Relaxed structures: NaGeTaO5

One point defect at a time was put into NaGeTaO5: O vacancy (next to 1 Ge and 1 Ta); Ta vacancy. The perfect cell has 32 atoms. Its lattice was held, and the atoms relaxed.

NaGeTaO5 (C2/c), relaxed in PBEsol (VASP):
{"group": "C2/c", "cell": {"a": 6.871, "b": 8.934, "c": 7.436, "beta": 115.0}, "sites": [["Ge", "4e", 0, 0.3171, 0.75], ["Na", "4e", 0, 0.3259, 0.25], ["O", "4e", 0, 0.0656, 0.25], ["O", "8f", 0.0974, 0.2057, 0.6108], ["O", "8f", 0.1963, 0.4392, 0.9107], ["Ta", "4a", 0, 0, 0]]}

A neutral O vacancy (next to 1 Ge and 1 Ta) in NaGeTaO5 (C2/c), 32-atom cell, relaxed in PBEsol (VASP):
31
Lattice="6.8705 0 0.0046 -0.2878 -4.467 -6.7391 -0.2878 4.467 -6.7391" pbc="T T T"
O 5.672 -0.498 -11.641
O 2.899 -0.549 -10.717
Ta 4.599 -0.009 -10.127
O 1.493 2.608 -9.391
O 5.06 -1.795 -9.327
Ge 0.235 1.444 -8.634
Ge 3.962 -2.839 -8.399
O 4.042 0.622 -8.396
Na 0.526 -1.637 -8.306
Na 3.848 2.925 -8.327
O 2.829 -1.835 -7.501
O 1.378 0.547 -7.472
O 6.342 2.616 -7.376
O 4.789 -3.925 -7.291
Ta 3.097 0.02 -6.769
Ta -0.259 4.418 -6.749
O 4.917 -0.563 -6.144
O 1.585 3.999 -6.12
O 0.056 -2.607 -6.011
O 3.466 1.86 -6.002
Na 2.349 -2.862 -5.175
Ge 5.821 -1.611 -5.08
O 2.363 -0.547 -5.066
Na 5.833 1.562 -5.081
Ge 2.308 2.8 -5.079
O 4.773 -2.625 -4.063
O 1.25 1.85 -4.08
O 6.636 -0.482 -4.009
Ta 1.582 -0.067 -3.346
O 3.388 0.532 -2.727
O 0.784 0.568 -1.667

A neutral Ta vacancy in NaGeTaO5 (C2/c), 32-atom cell, spin-polarized, relaxed in PBEsol (VASP):
31
Lattice="6.8705 0 0.0046 -0.2878 -4.467 -6.7391 -0.2878 4.467 -6.7391" pbc="T T T"
O 1.164 -0.308 -12.33
O 5.021 -0.412 -11.935
O 3.421 -0.897 -10.71
O 5.063 -2.152 -9.519
O 5.964 0.903 -9.45
O 1.425 2.546 -9.492
Na 0.265 -1.591 -8.58
Na 3.995 2.808 -8.464
Ge 3.947 -2.956 -8.438
O 4.147 0.546 -8.39
Ge 0.381 1.62 -8.407
O 1.315 0.286 -7.751
O 2.917 -1.944 -7.445
O -0.293 2.606 -7.119
Ta 3.16 -0.022 -6.96
Ta -0.18 -4.365 -6.666
O 3.144 1.896 -6.297
O 4.896 -0.427 -6.077
O -0.066 -2.529 -5.958
O 2.35 -0.496 -5.115
Ge 5.759 -1.489 -4.98
Na 5.707 1.681 -4.999
Ge 2.423 2.806 -5.001
Na 2.623 -2.872 -4.913
O 6.642 -0.325 -4.008
O 4.634 -2.295 -3.924
O 1.387 1.893 -3.917
Ta 1.615 -0.056 -3.444
O 3.35 0.334 -2.633
O 0.848 0.512 -1.581
O 5.138 0.4 -0.624
